Cubic V3Ga2C from first principles

The starting structure is that of Nb3Al2C (P4132), with Nb replaced by V, and Al replaced by Ga.

VASP relaxed the atoms and the lattice in PBE, with PBE PAW potentials (C, V_pv, Ga_d), a 520 eV cutoff, Gaussian smearing of 0.1 eV and 4×4×4 k-points along the computed cell's own vectors. The spins are collinear and spin–orbit coupling is left out, so no moment has an orbital part. An atom's moment is the part within a sphere round it, so the atoms' moments needn't add up to the cell's.

Computing times, on virtual CPUs of a shared Intel Xeon server
Method | k-points | Work | Runs | Total CPU time
PBE (VASP) | 4×4×4 | 1 cell of 24 atoms, relaxed | 4 | 2.7 h
A total includes any relaxation, mostly from another method's geometry, and further runs for band edges, spin states, other properties or references, whose cells and meshes can differ.

The PBE formation energy is against the pure elements, each relaxed by the same method, and has no fitted corrections. In a test on known compounds, such values lay typically 0.05 eV per atom from measured enthalpies, and over 0.18 in one case of ten. It doesn't show whether the crystal is stable against other compounds.

The crystal is cubic (P4132). Its 24-atom cell in POSCAR format:
V3Ga2C
1.0
6.6522 0 0
0 6.6522 0
0 0 6.6522
C V Ga
4 12 8
Direct
0.875 0.125 0.625
0.625 0.875 0.125
0.125 0.625 0.875
0.375 0.375 0.375
0.7919 0.9581 0.375
0.7081 0.0419 0.875
0.2081 0.4581 0.125
0.2919 0.5419 0.625
0.9581 0.375 0.7919
0.0419 0.875 0.7081
0.4581 0.125 0.2081
0.5419 0.625 0.2919
0.375 0.7919 0.9581
0.875 0.7081 0.0419
0.125 0.2081 0.4581
0.625 0.2919 0.5419
0.1821 0.8179 0.3179
0.3179 0.1821 0.8179
0.8179 0.3179 0.1821
0.6821 0.6821 0.6821
0.5679 0.4321 0.9321
0.4321 0.9321 0.5679
0.9321 0.5679 0.4321
0.0679 0.0679 0.0679

Spin moments in μB, in the same order of atoms:
PBE: 0.00 0.00 0.00 0.00 0.00 0.00 0.00 0.00 0.00 0.00 0.00 0.00 0.00 0.00 0.00 0.00 0.00 0.00 0.00 0.00 0.00 0.00 0.00 0.00

Property | Method and value
Net spin moment of the 24-atom cell | PBE gives 0.00 μB
Formation energy | PBE gives −0.376 eV/atom
Volume | PBE gives 12.27 Å³ per atom

In PBE the state given has no atom with a moment of 0.1 μB or more, and no gap or one of under 0.1 eV. Its spins started with sizes of 2.5 μB on V. The crystal was first relaxed from a start with parallel spins, and two other patterns of signs were then tried at that geometry. Both ended with much the same moments as the first. An order that wasn't tried may lie lower. The relaxation kept the symmetry of the atoms and their starting spins. Any distortions of under 0.02 Å were then averaged out.